Trigonal In3ScO6 from first principles

This crystal was built from In3GaO6 (R3; itself made from In2O3 by substitution) by replacing Ga by Sc, then rearranging the Sc and In atoms into a pattern of space group R-3.

How was it computed?
The geometry is from PBEsol (Quantum ESPRESSO, 50 Ry cutoff) under symmetry constraints. Single-point runs followed with SCAN (VASP). Values from the machine-learned potential MACE-MPA-0 follow a separate relaxation.

Computing times, on virtual CPUs of a shared server
Method | k-points | One run
PBEsol (Quantum ESPRESSO) | 4×4×4 | 2.9 min on 8 CPUs
SCAN (VASP) | 4×4×4 | not given
MACE-MPA-0 | n/a | under 1 s on 1 CPU
One run is the wall time to compute the 20-atom cell from scratch, at fixed geometry with those k-points, plus any analysis of its bands, orbitals and charges, which differs between methods.

What does the calculation predict?
Band gap (eV): PBEsol gives 2.15, SCAN gives 2.73
Formation energy (eV/atom): PBEsol gives −2.138, MACE-MPA-0 gives −2.193
Volume per atom (Å³): PBEsol gives 12.40, MACE-MPA-0 gives 12.95
Bulk modulus (GPa): MACE-MPA-0 gives 158
Harmonic-mean electron mass (m_e): PBEsol gives 0.260, SCAN gives 0.280

In PBEsol the valence edge is mainly O p; the conduction edge is mainly In s and O s.

What is known of its stability?
At 0 K, MACE-MPA-0 finds no imaginary vibration in a supercell of 80 atoms. In PBEsol another ordering, of space group R-3, lies 9 meV/atom lower.

Where are the atoms?
Trigonal, R-3 (No. 148, hexagonal axes), with a = 5.448 Å, c = 28.930 Å
O 18f (0.2942, 0.0025, 0.1241), 18f (0.0264, 0.3701, 0.2916)
Sc 6c (0, 0, 0.0720)
In 6c (0, 0, 0.4284), 6c (0, 0, 0.3212), 6c (0, 0, 0.1788)

Sc has 6 O at 2.06 to 2.20 Å; In has 6 O at 2.12 to 2.26 Å.